Computed properties of Cd7MgSe8 (P3m1)

This crystal was derived from Cd7ZnSe8 (P3m1; itself made from CdSe by substitution) by replacing Zn by Mg.

How was it computed?
We optimised the atoms and lattice with plane-wave r2SCAN in VASP, keeping the symmetry. We then ran the hybrid HSE06@PBE (GPAW) on the result. For comparison we relaxed it with PBEsol (Quantum ESPRESSO).

Computing times, on virtual CPUs of a shared server
Method | k-points | One run
r2SCAN (VASP) | 7×7×1 | not given
r2SCAN (GPAW) | 7×7×1 | 4.6 min on 8 CPUs
PBEsol (Quantum ESPRESSO) | 7×7×1 | not given
LAK (VASP) | 7×7×1 | not given
HSE06@PBE (GPAW) | 4×4×1 | 2.6 min on 6 CPUs
One run is the wall time to compute the 16-atom cell from scratch, at fixed geometry with those k-points, plus any analysis of its bands, orbitals and charges, which differs between methods.

What does the calculation predict?
Band gap (eV): r2SCAN gives 1.22, HSE06@PBE gives 1.51, PBEsol gives 0.64
Formation energy (eV/atom): r2SCAN gives −0.841, PBEsol gives −0.637
Volume per atom (Å³): r2SCAN gives 28.59, PBEsol gives 28.00
Harmonic-mean electron mass (m_e): r2SCAN gives 0.114, PBEsol gives 0.069

In r2SCAN the gap is direct; the valence edge is mainly Se p; the conduction edge is mainly Cd s and Se s.

What is known of its stability?
At 0 K, the machine-learned potential PET-OMat-S finds no imaginary vibration in a supercell of 64 atoms.

Where are the atoms?
data_Cd7MgSe8
_symmetry_space_group_name_H-M 'P3m1'
_symmetry_Int_Tables_number 156
_cell_length_a 4.328
_cell_length_b 4.328
_cell_length_c 28.205
_cell_angle_alpha 90
_cell_angle_beta 90
_cell_angle_gamma 120
loop_
_atom_site_label
_atom_site_fract_x
_atom_site_fract_y
_atom_site_fract_z
Mg1 0.3333 0.6667 0.8739
Se1 0.3333 0.6667 0.2175
Se2 0 0 0.0915
Se3 0.3333 0.6667 0.4695
Se4 0 0 0.3435
Se5 0.3333 0.6667 0.7215
Se6 0 0 0.5955
Se7 0.3333 0.6667 0.9652
Se8 0 0 0.8478
Cd1 0.3333 0.6667 0.1231
Cd2 0 0 0.2491
Cd3 0.3333 0.6667 0.3751
Cd4 0 0 0.5011
Cd5 0.3333 0.6667 0.6271
Cd6 0 0 0.7534
Cd7 0 0 0.9972